Relaxed structures from a DFT study of Ag on C's site in C (Fd-3m)

They can include metastable forms and reference structures, such as a clean host or a free molecule. Learned potentials proposed many of the starting structures, and made any amorphous part.

A periodic cell (AgC127, atomic moments summing to 0.8 μB), relaxed in r2SCAN:
128
Lattice="7.1195 -7.1195 0 7.1195 0 7.1195 0 -7.1195 7.1195" pbc="T T T"
C 4.882 -3.986 1.329
C 3.138 -2.259 1.338
C 6.53 -5.62 1.497
C 1.477 -0.707 1.598
C 5.771 -6.661 2.247
C 4.004 -4.894 2.221
C 2.224 -3.133 2.231
C 7.571 -8.531 2.299
C 6.675 -7.573 3.132
C 4.882 -5.787 3.13
C 8.45 -5.789 3.131
C 3.119 -4.008 3.107
C 6.678 -3.979 3.137
C 4.898 -2.224 3.111
C 3.139 -0.45 3.148
C 1.326 -2.272 3.16
C 7.561 -10.234 4.002
C 5.775 -8.453 4.011
C 9.344 -8.463 4.021
C 4.006 -6.67 3.995
C 7.559 -6.677 4.014
C 2.224 -4.885 3.982
C 5.783 -4.892 4.01
C 4.005 -3.114 4.002
C 1.326 -3.956 4.844
C 6.67 -9.341 4.894
C 4.886 -7.562 4.897
C 8.454 -7.565 4.901
C 3.139 -5.778 4.856
C 6.671 -5.785 4.899
C 10.237 -5.785 4.897
C 4.898 -4.005 4.892
C 8.454 -4.007 4.895
C 3.119 -2.219 4.896
C 6.678 -2.249 4.866
C 4.882 -0.44 4.873
C 7.571 -11.936 5.704
C 2.237 -6.634 5.728
C 5.775 -10.224 5.782
C 9.344 -10.214 5.772
C 7.559 -8.45 5.785
C 11.123 -8.453 5.782
C 3.987 -8.448 5.786
C 5.776 -6.673 5.785
C 9.344 -6.674 5.786
C 4.008 -4.887 5.774
C 7.561 -4.897 5.785
C 5.783 -3.122 5.779
C 1.477 -5.521 6.407
C 6.529 -0.608 6.507
C 6.675 -11.104 6.662
C 4.886 -9.338 6.673
C 8.454 -9.334 6.67
C 3.097 -7.552 6.682
C 6.669 -7.562 6.673
C 10.237 -7.562 6.673
C 4.888 -5.783 6.671
C 8.454 -5.785 6.673
C 12.021 -5.788 6.676
C 3.138 -3.969 6.665
C 6.671 -4.011 6.673
C 10.236 -4.008 6.673
C 4.882 -2.242 6.674
C 8.45 -2.242 6.677
C 9.356 -11.96 7.523
Ag 7.743 -13.795 7.564
C 5.772 -11.989 7.573
C 4.006 -10.239 7.565
C 7.559 -10.221 7.558
C 11.125 -10.227 7.558
C 2.236 -8.506 7.6
C 12.891 -8.478 7.55
C 5.776 -8.45 7.561
C 9.344 -8.449 7.561
C 3.991 -6.673 7.561
C 7.559 -6.673 7.561
C 11.128 -6.673 7.561
C 5.776 -4.897 7.561
C 9.343 -4.898 7.562
C 7.559 -3.126 7.565
C 8.45 -11.105 8.446
C 6.671 -9.336 8.449
C 10.236 -9.338 8.45
C 8.454 -7.562 8.449
C 12.021 -7.559 8.447
C 3.097 -5.795 8.441
C 6.669 -5.785 8.449
C 10.236 -5.785 8.45
C 4.886 -4.009 8.45
C 4.888 -7.564 8.452
C 8.454 -4.013 8.453
C 6.675 -2.244 8.461
C 11.107 -12.018 9.336
C 5.783 -10.225 9.343
C 9.341 -10.227 9.338
C 12.894 -10.242 9.341
C 4.008 -8.46 9.348
C 11.127 -8.45 9.338
C 7.561 -8.45 9.338
C 5.776 -6.674 9.338
C 9.343 -6.673 9.337
C 7.558 -4.897 9.338
C 9.357 -13.832 9.396
C 7.552 -11.978 9.377
C 10.227 -11.124 10.23
C 8.454 -9.339 10.228
C 12.011 -9.344 10.232
C 6.671 -7.562 10.224
C 10.236 -7.562 10.226
C 4.886 -5.785 10.226
C 8.454 -5.782 10.222
C 6.67 -4.006 10.228
C 11.126 -13.797 11.128
C 9.341 -12.016 11.128
C 12.895 -12.013 11.112
C 7.566 -10.233 11.121
C 11.117 -10.233 11.122
C 5.783 -8.456 11.113
C 9.341 -8.45 11.115
C 7.559 -6.67 11.109
C 12.011 -11.122 12.01
C 10.227 -9.342 12.012
C 8.45 -7.558 11.993
C 6.674 -5.775 11.991
C 12.89 -13.806 12.875
C 11.127 -12.016 12.904
C 9.341 -10.239 12.904
C 7.551 -8.488 12.866

A periodic cell (AgC127, atomic moments summing to 2.3 μB), relaxed in r2SCAN:
128
Lattice="7.1195 -7.1195 0 7.1195 0 7.1195 0 -7.1195 7.1195" pbc="T T T"
C 4.867 -3.975 1.33
C 3.142 -2.253 1.332
C 6.472 -5.581 1.535
C 1.534 -0.648 1.535
C 3.995 -4.893 2.223
C 2.226 -3.125 2.227
C 7.583 -8.494 2.263
C 5.747 -6.655 2.26
C 6.677 -7.562 3.12
C 4.868 -5.786 3.141
C 8.453 -5.788 3.119
C 3.117 -4.006 3.11
C 6.675 -3.977 3.14
C 1.333 -2.253 3.141
C 4.896 -2.223 3.11
C 3.142 -0.444 3.141
C 7.565 -10.233 4.002
C 5.782 -8.454 4.004
C 9.346 -8.458 4.013
C 4.002 -6.672 4.001
C 7.563 -6.675 4.007
C 2.226 -4.889 3.991
C 5.78 -4.891 4.013
C 4.003 -3.113 4.003
C 6.676 -9.342 4.893
C 4.895 -7.563 4.893
C 8.455 -7.564 4.896
C 3.142 -5.784 4.863
C 6.675 -5.785 4.896
C 10.233 -5.783 4.892
C 1.333 -3.975 4.862
C 4.896 -4.005 4.893
C 8.455 -4.005 4.893
C 6.676 -2.251 4.864
C 3.116 -2.221 4.895
C 4.868 -0.44 4.863
C 7.582 -11.973 5.741
C 2.261 -6.652 5.744
C 5.782 -10.23 5.781
C 9.345 -10.222 5.777
C 4.004 -8.452 5.783
C 7.563 -8.452 5.783
C 11.115 -8.454 5.78
C 5.783 -6.674 5.784
C 9.342 -6.673 5.783
C 4.012 -4.891 5.779
C 7.562 -4.895 5.783
C 5.78 -3.124 5.778
C 1.534 -5.581 6.467
C 6.474 -0.644 6.47
C 6.676 -11.115 6.672
C 4.894 -9.342 6.672
C 8.455 -9.34 6.671
C 3.12 -7.561 6.674
C 6.675 -7.563 6.672
C 10.23 -7.564 6.672
C 4.897 -5.783 6.672
C 8.454 -5.784 6.671
C 12.008 -5.786 6.674
C 3.141 -3.976 6.672
C 6.674 -4.007 6.672
C 10.233 -4.004 6.672
C 4.868 -2.252 6.675
C 8.453 -2.232 6.675
C 9.379 -11.977 7.54
C 12.867 -8.49 7.544
Ag 7.558 -13.795 7.559
C 5.747 -11.975 7.58
C 4.002 -10.234 7.563
C 7.563 -10.229 7.561
C 11.122 -10.232 7.56
C 2.261 -8.491 7.583
C 5.784 -8.451 7.561
C 9.342 -8.452 7.562
C 4.006 -6.674 7.561
C 7.563 -6.673 7.562
C 11.119 -6.674 7.561
C 5.784 -4.895 7.562
C 9.341 -4.895 7.561
C 7.563 -3.119 7.562
C 8.453 -11.116 8.448
C 12.008 -7.561 8.449
C 3.12 -5.786 8.449
C 6.674 -9.339 8.45
C 10.233 -9.343 8.452
C 4.897 -7.564 8.452
C 8.454 -7.564 8.451
C 6.675 -5.784 8.451
C 10.23 -5.784 8.451
C 4.894 -4.004 8.451
C 8.456 -4.008 8.452
C 6.677 -2.232 8.45
C 11.124 -12.015 9.339
C 5.78 -10.222 9.344
C 9.341 -10.232 9.341
C 12.903 -10.236 9.341
C 4.012 -8.457 9.345
C 7.563 -8.452 9.34
C 11.12 -8.451 9.339
C 5.784 -6.673 9.34
C 9.341 -6.674 9.34
C 7.563 -4.895 9.34
C 9.38 -13.815 9.379
C 7.546 -11.976 9.378
C 10.235 -11.124 10.23
C 8.455 -9.342 10.23
C 12.014 -9.342 10.229
C 6.674 -7.563 10.227
C 10.233 -7.563 10.231
C 4.894 -5.785 10.231
C 8.455 -5.783 10.227
C 6.676 -4.005 10.23
C 11.122 -13.795 11.122
C 9.341 -12.014 11.122
C 12.902 -12.013 11.118
C 7.564 -10.233 11.121
C 11.124 -10.233 11.121
C 5.78 -8.457 11.111
C 9.342 -8.452 11.12
C 7.563 -6.673 11.116
C 12.014 -11.125 12.013
C 10.234 -9.343 12.012
C 8.453 -7.56 12.003
C 6.676 -5.785 12.002
C 12.867 -13.811 12.864
C 11.12 -12.015 12.903
C 9.341 -10.234 12.902
C 7.547 -8.49 12.864

A periodic cell (AgC127, charge +2, atomic moments summing to 0.8 μB), relaxed in r2SCAN:
128
Lattice="7.1195 -7.1195 0 7.1195 0 7.1195 0 -7.1195 7.1195" pbc="T T T"
C 4.874 -3.976 1.349
C 3.146 -2.251 1.352
C 6.493 -5.599 1.522
C 1.525 -0.67 1.57
C 4 -4.889 2.231
C 2.229 -3.124 2.234
C 7.576 -8.5 2.279
C 5.763 -6.667 2.257
C 6.683 -7.563 3.136
C 4.874 -5.772 3.144
C 8.456 -5.787 3.136
C 3.119 -4.002 3.118
C 6.663 -3.975 3.144
C 4.899 -2.22 3.119
C 1.342 -2.257 3.155
C 3.147 -0.452 3.15
C 7.564 -10.23 4.008
C 5.784 -8.452 4.013
C 9.349 -8.456 4.022
C 4.009 -6.675 4.005
C 7.565 -6.672 4.02
C 2.229 -4.886 3.995
C 5.785 -4.89 4.018
C 4.009 -3.111 4.008
C 6.678 -9.338 4.901
C 4.898 -7.56 4.902
C 8.459 -7.562 4.906
C 3.147 -5.769 4.866
C 6.677 -5.781 4.906
C 10.237 -5.781 4.902
C 1.342 -3.964 4.862
C 4.899 -4.001 4.898
C 8.459 -4.004 4.902
C 3.119 -2.22 4.899
C 6.663 -2.247 4.872
C 4.874 -0.45 4.873
C 7.576 -11.961 5.738
C 2.256 -6.657 5.748
C 5.784 -10.226 5.787
C 9.349 -10.217 5.782
C 11.119 -8.452 5.786
C 4.005 -8.45 5.789
C 7.565 -8.449 5.79
C 5.786 -6.671 5.791
C 9.346 -6.67 5.791
C 4.018 -4.886 5.783
C 7.567 -4.893 5.791
C 5.785 -3.121 5.787
C 1.525 -5.552 6.447
C 6.493 -0.623 6.494
C 6.683 -11.104 6.675
C 4.898 -9.337 6.678
C 8.458 -9.333 6.677
C 3.124 -7.554 6.684
C 6.677 -7.559 6.679
C 10.234 -7.56 6.679
C 4.901 -5.78 6.678
C 8.457 -5.782 6.68
C 12.007 -5.784 6.681
C 3.146 -3.97 6.665
C 6.678 -4.007 6.679
C 10.237 -4.004 6.679
C 4.874 -2.246 6.668
C 8.456 -2.238 6.684
Ag 7.631 -13.79 7.568
C 5.765 -11.984 7.57
C 9.374 -11.973 7.556
C 4.009 -10.233 7.563
C 7.565 -10.22 7.566
C 11.128 -10.227 7.574
C 2.254 -8.488 7.58
C 12.884 -8.476 7.566
C 5.786 -8.448 7.567
C 9.346 -8.448 7.568
C 4.011 -6.671 7.568
C 7.566 -6.671 7.568
C 11.122 -6.671 7.568
C 5.786 -4.893 7.569
C 9.346 -4.893 7.568
C 7.565 -3.121 7.57
C 8.456 -11.104 8.452
C 6.677 -9.334 8.457
C 10.237 -9.337 8.457
C 4.901 -7.561 8.459
C 8.457 -7.559 8.456
C 12.007 -7.557 8.455
C 3.124 -5.787 8.453
C 6.677 -5.782 8.457
C 10.234 -5.781 8.458
C 4.898 -4.004 8.458
C 8.458 -4.008 8.459
C 6.682 -2.238 8.461
C 11.124 -12.011 9.348
C 5.785 -10.22 9.35
C 9.348 -10.227 9.348
C 12.903 -10.235 9.35
C 11.126 -8.451 9.349
C 7.567 -8.448 9.345
C 5.786 -6.67 9.345
C 9.346 -6.671 9.345
C 7.565 -4.893 9.346
C 9.375 -13.804 9.388
C 7.57 -11.985 9.374
C 4.017 -8.455 9.353
C 10.235 -11.122 10.237
C 8.459 -9.337 10.234
C 12.017 -9.341 10.239
C 6.678 -7.56 10.231
C 10.237 -7.56 10.235
C 4.898 -5.781 10.234
C 8.458 -5.78 10.23
C 6.678 -4.003 10.236
C 11.129 -13.785 11.131
C 9.347 -12.01 11.132
C 12.903 -12.009 11.123
C 7.578 -10.23 11.128
C 11.124 -10.231 11.128
C 5.785 -8.451 11.118
C 9.347 -8.45 11.124
C 7.565 -6.669 11.117
C 12.017 -11.12 12.017
C 10.236 -9.339 12.018
C 8.456 -7.554 12
C 6.682 -5.778 12
C 12.883 -13.794 12.879
C 11.125 -12.009 12.906
C 9.348 -10.234 12.907
C 7.57 -8.475 12.882

A periodic cell (AgC279, charge -1, atomic moments summing to 1.5 μB), relaxed in r2SCAN:
280
Lattice="0 -7.1195 10.6792 -7.1195 -10.6792 0 10.6792 0 -7.1195" pbc="T T T"
C 9.312 -1.371 -6.692
C 4.891 -7.555 -5.792
C 6.676 -5.781 -5.786
C 8.452 -4.008 -5.783
C 8.45 -0.444 -5.786
C 2.924 -9.164 -5.6
C 2.19 -10.217 -4.856
C 3.983 -8.419 -4.86
C 5.781 -6.672 -4.899
C 7.563 -4.895 -4.894
C 5.782 -3.114 -4.894
C 9.346 -3.12 -4.893
C 7.565 -1.335 -4.895
C 3.117 -11.131 -3.991
C 1.3 -9.346 -3.968
C 4.892 -9.349 -3.997
C 6.669 -7.566 -4.009
C 3.114 -7.529 -3.971
C 4.893 -5.778 -4.003
C 6.674 -4.003 -4.005
C 4.893 -2.225 -4.003
C 8.456 -2.225 -4.005
C 6.673 -0.446 -4.002
C 2.224 -12.015 -3.11
C 0.427 -10.232 -3.094
C 4.003 -10.234 -3.111
C 5.781 -8.456 -3.115
C 2.217 -8.447 -3.1
C 0.446 -6.671 -3.113
C 4 -6.655 -3.099
C 7.56 -6.677 -3.118
C 2.226 -4.89 -3.11
C 5.783 -4.891 -3.116
C 4.003 -3.112 -3.111
C 7.564 -3.114 -3.116
C 5.785 -1.336 -3.114
C 3.113 -12.91 -2.22
C -2.223 -11.123 -2.226
C 1.33 -11.125 -2.218
C 4.896 -11.122 -2.224
C -0.455 -9.344 -2.213
C 3.111 -9.342 -2.22
C 1.332 -7.56 -2.216
C 4.89 -7.561 -2.225
C -0.441 -5.783 -2.224
C 3.116 -5.774 -2.214
C 6.671 -5.784 -2.228
C 1.338 -4.005 -2.224
C 4.894 -4.002 -2.222
C 8.453 -4.005 -2.228
C 3.113 -2.221 -2.22
C 6.675 -2.224 -2.225
C 2.222 -13.795 -1.336
C 0.444 -12.015 -1.331
C 4.005 -12.006 -1.342
C -1.34 -10.232 -1.328
C 2.221 -10.232 -1.332
C 5.785 -10.232 -1.335
C 0.441 -8.452 -1.329
C 4.002 -8.453 -1.334
C 7.561 -8.455 -1.339
C -3.1 -8.444 -1.343
C -1.329 -6.669 -1.335
C 2.224 -6.67 -1.329
C 5.778 -6.675 -1.341
C 0.448 -4.894 -1.333
C 4.005 -4.89 -1.328
C 7.564 -4.895 -1.34
C 2.225 -3.114 -1.329
C 5.786 -3.114 -1.334
C 4.002 -1.331 -1.33
C 3.114 -14.679 -0.452
C 4.894 -12.886 -0.463
C 6.664 -7.563 -0.457
C 8.45 -5.784 -0.453
C 1.333 -12.905 -0.444
C -4.006 -11.117 -0.438
C -0.447 -11.124 -0.442
C 3.112 -11.121 -0.447
C -2.226 -9.341 -0.443
C 1.332 -9.343 -0.442
C 4.892 -9.343 -0.447
C -0.445 -7.562 -0.442
C 3.114 -7.563 -0.443
C -3.967 -7.521 -0.447
C -2.212 -5.771 -0.444
C 1.336 -5.784 -0.44
C 4.895 -5.785 -0.445
C -0.441 -4.005 -0.443
C 3.12 -4.006 -0.438
C 6.676 -4.007 -0.446
C 1.335 -2.232 -0.435
C 4.898 -2.227 -0.443
C 0.446 -13.796 0.445
C 4.007 -13.761 0.411
C -1.334 -12.015 0.448
C 2.222 -12.009 0.444
C 5.786 -12.006 0.438
Ag -6.597 -10.234 0.445
C -3.117 -10.234 0.447
C 0.443 -10.232 0.446
C 4.002 -10.232 0.443
C -1.335 -8.452 0.447
C 2.224 -8.454 0.446
C 5.78 -8.456 0.44
C -4.862 -8.406 0.407
C -3.093 -6.651 0.44
C 0.446 -6.674 0.449
C 4.005 -6.675 0.446
C 7.548 -6.679 0.423
C -1.328 -4.89 0.446
C 2.227 -4.897 0.45
C 5.792 -4.902 0.446
C 9.345 -4.895 0.438
C 0.448 -3.119 0.451
C 4.028 -3.136 0.453
C 2.26 -1.381 0.485
C 1.337 -14.685 1.333
C -3.965 -12.947 1.34
C -0.443 -12.905 1.336
C 3.113 -12.895 1.326
C -2.222 -11.126 1.338
C 1.333 -11.121 1.333
C 4.892 -11.121 1.331
C -4.008 -9.349 1.33
C -0.446 -9.343 1.336
C 3.114 -9.343 1.334
C 6.668 -9.347 1.33
C -2.224 -7.561 1.335
C 1.335 -7.564 1.336
C 4.894 -7.566 1.333
C 8.421 -7.563 1.297
C -0.444 -5.785 1.338
C 3.117 -5.788 1.337
C 6.677 -5.79 1.33
C 10.238 -5.778 1.32
C 1.339 -4.012 1.342
C 4.908 -4.019 1.335
C -0.44 -2.237 1.343
C -5.599 -11.363 1.579
C 4.033 -15.508 2.156
C -1.329 -13.8 2.225
C 2.225 -13.789 2.222
C -3.099 -12.023 2.235
C 0.445 -12.011 2.224
C 4.002 -12.01 2.22
C -1.334 -10.234 2.226
C 2.224 -10.233 2.224
C 5.78 -10.237 2.222
C -3.119 -8.457 2.221
C 0.445 -8.454 2.225
C 4.005 -8.455 2.224
C 7.552 -8.462 2.217
C -1.334 -6.676 2.226
C 2.226 -6.677 2.227
C 5.786 -6.679 2.223
C 9.311 -6.693 2.185
C 0.447 -4.9 2.23
C 4.012 -4.904 2.228
C 7.568 -4.898 2.224
C 2.234 -3.138 2.241
C -6.646 -12.081 2.294
C -4.86 -10.271 2.275
C 1.333 -16.467 3.114
C -0.443 -14.684 3.113
C 3.118 -14.672 3.106
C -2.216 -12.908 3.118
C 1.331 -12.898 3.112
C 4.892 -12.899 3.109
C -0.444 -11.122 3.115
C 3.114 -11.122 3.112
C 6.664 -11.132 3.114
C 8.421 -9.379 3.117
C -2.223 -9.344 3.117
C 1.335 -9.343 3.114
C 4.894 -9.345 3.113
C -0.444 -7.564 3.115
C 3.116 -7.566 3.115
C 6.673 -7.568 3.112
C -2.228 -5.788 3.115
C 1.337 -5.789 3.118
C 4.899 -5.79 3.114
C -0.445 -4.014 3.123
C 3.121 -4.017 3.121
C -5.789 -12.962 3.173
C -3.966 -11.126 3.158
C -1.331 -15.576 4.003
C 2.193 -15.539 4.021
C -3.109 -13.797 4.006
C 0.43 -13.777 4.005
C 4.002 -13.788 4
C -4.887 -12.026 4.025
C -1.334 -12.011 4.008
C 2.223 -12.01 4.002
C 5.779 -12.016 4.002
C 7.547 -10.253 4.003
C -3.094 -10.238 4.026
C 0.446 -10.233 4.004
C 4.004 -10.234 4.003
C -1.334 -8.454 4.003
C 2.226 -8.455 4.004
C 5.784 -8.457 4.003
C 0.446 -6.678 4.005
C 4.008 -6.679 4.004
C 7.566 -6.676 4.002
C -1.337 -4.901 4.005
C 2.229 -4.904 4.011
C 0.449 -3.149 4.037
C -0.442 -16.464 4.892
C -2.22 -14.685 4.893
C 1.303 -14.65 4.892
C -3.998 -12.907 4.902
C -0.451 -12.897 4.891
C 3.112 -12.897 4.894
C -2.214 -11.121 4.906
C 1.335 -11.123 4.893
C 4.893 -11.123 4.894
C -4.003 -9.344 4.896
C -0.443 -9.344 4.894
C 3.116 -9.345 4.893
C 6.671 -9.348 4.895
C -2.227 -7.565 4.891
C 1.337 -7.566 4.894
C 4.898 -7.567 4.893
C -0.446 -5.788 4.895
C 3.119 -5.79 4.895
C 1.336 -4.024 4.911
C -3.107 -15.574 5.779
C 0.435 -15.568 5.79
C -4.89 -13.795 5.784
C -1.335 -13.792 5.785
C 2.219 -13.779 5.79
C -3.109 -12.015 5.79
C 0.444 -12.015 5.781
C 4.003 -12.01 5.785
C -1.328 -10.237 5.787
C 2.226 -10.233 5.783
C 0.447 -8.456 5.782
C 4.006 -8.456 5.782
C -1.337 -6.677 5.78
C 2.229 -6.678 5.783
C 5.792 -6.675 5.778
C 0.446 -4.904 5.79
C -2.21 -16.465 6.662
C -3.998 -14.682 6.666
C -0.447 -14.68 6.676
C -2.223 -12.904 6.676
C 1.335 -12.897 6.677
C -4.003 -11.12 6.673
C -0.439 -11.132 6.668
C 3.115 -11.121 6.676
C -2.226 -9.345 6.667
C 1.337 -9.347 6.671
C -0.446 -7.566 6.668
C 3.121 -7.565 6.67
C 1.339 -5.787 6.672
C -3.091 -17.349 7.541
C -4.886 -15.563 7.544
C 0.446 -10.25 7.55
C -1.34 -8.46 7.549
C -1.332 -15.571 7.564
C -3.112 -13.792 7.563
C -1.332 -12.017 7.563
C -3.114 -10.233 7.561
C 2.225 -8.452 7.563
C 0.445 -6.675 7.559
C -3.964 -16.462 8.411
C -5.79 -14.627 8.396
C -4.002 -12.893 8.448
C -0.443 -9.377 8.421
C 1.335 -7.559 8.445
C -2.217 -14.679 8.452
C -2.225 -11.127 8.451
C -4.859 -17.316 9.295
C -4.889 -13.773 9.329
C -3.113 -12.011 9.341
C -1.339 -10.247 9.339
C 0.426 -8.488 9.31
C -5.598 -16.224 9.99
C -0.635 -7.746 10.049
